Relaxed structures: AgI

One point defect at a time was put into strained AgI: Ag vacancy; I vacancy; Li interstitial. The perfect cell has 32 atoms. Its lattice was held, and the atoms relaxed.

AgI (I-4m2), under +3% of biaxial strain in the (001) plane, relaxed in PBE:
{"group": "I-4m2", "cell": {"a": 4.827, "c": 6.313}, "sites": [["Ag", "2a", 0, 0, 0], ["I", "2c", 0, 0.5, 0.25]]}

A neutral Ag vacancy in AgI (I-4m2), under +3% of biaxial strain in the (001) plane, 32-atom cell, relaxed in PBE:
{"group": "I-42m", "cell": {"a": 13.654, "c": 12.626}, "sites": [["Ag", "2b", 0, 0, 0.5], ["Ag", "4c", 0, 0.5, 0], ["Ag", "8i", 0.2495, 0.2495, 0.0046], ["Ag", "16j", 0.0041, 0.2477, 0.246], ["I", "8i", 0.1243, 0.1243, 0.6268], ["I", "8i", 0.1253, 0.1253, 0.1219], ["I", "16j", 0.125, 0.3748, 0.8749]]}

A neutral I vacancy in AgI (I-4m2), under +3% of biaxial strain in the (001) plane, 32-atom cell, relaxed in PBE:
{"group": "I-42m", "cell": {"a": 13.654, "c": 12.626}, "sites": [["Ag", "8i", 0.1226, 0.1226, 0.3752], ["Ag", "8i", 0.1677, 0.1677, 0.8296], ["Ag", "16j", 0.1196, 0.3734, 0.6251], ["I", "2b", 0, 0, 0.5], ["I", "4c", 0, 0.5, 0], ["I", "8i", 0.2443, 0.2443, 0.5051], ["I", "16j", 0.0046, 0.2509, 0.2482]]}

A neutral Li interstitial in AgI (I-4m2), under +3% of biaxial strain in the (001) plane, 32-atom cell, spin-polarized, relaxed in PBE:
33
Lattice="0 9.6545 -6.3131 -9.6545 0 -6.3131 0 9.6545 6.3131" pbc="T T T"
I -9.549 7.207 -10.956
I -9.613 11.966 -10.982
Ag -7.164 7.145 -9.354
Ag -7.222 11.973 -9.381
I -7.243 9.567 -7.81
I -7.287 14.377 -7.789
Ag -4.831 9.579 -6.256
Ag -9.625 19.233 -6.256
Ag -9.597 4.717 -6.237
Ag -9.648 9.561 -6.237
Ag -4.858 14.372 -6.237
I -9.641 7.137 -4.691
I -4.842 11.966 -4.669
I -4.814 16.792 -4.691
I -4.77 2.268 -4.59
Ag -2.4 4.718 -4.61
I -4.906 7.207 -4.643
Ag -2.4 11.893 -3.159
Ag -2.4 7.16 -3.134
Ag -7.233 11.973 -3.068
Ag -2.4 16.823 -3.149
Li -2.4 2.207 -2.987
Ag -7.292 7.145 -3.041
I -2.4 14.356 -1.669
I -2.4 4.649 -1.456
I -2.4 9.525 -1.521
I -7.212 9.567 -1.497
I -7.168 14.377 -1.476
I -2.4 19.179 -1.494
Ag -4.807 9.561 0.076
Ag -4.757 14.39 0.096
Ag -0.044 14.39 0.096
I -0.031 11.923 1.723
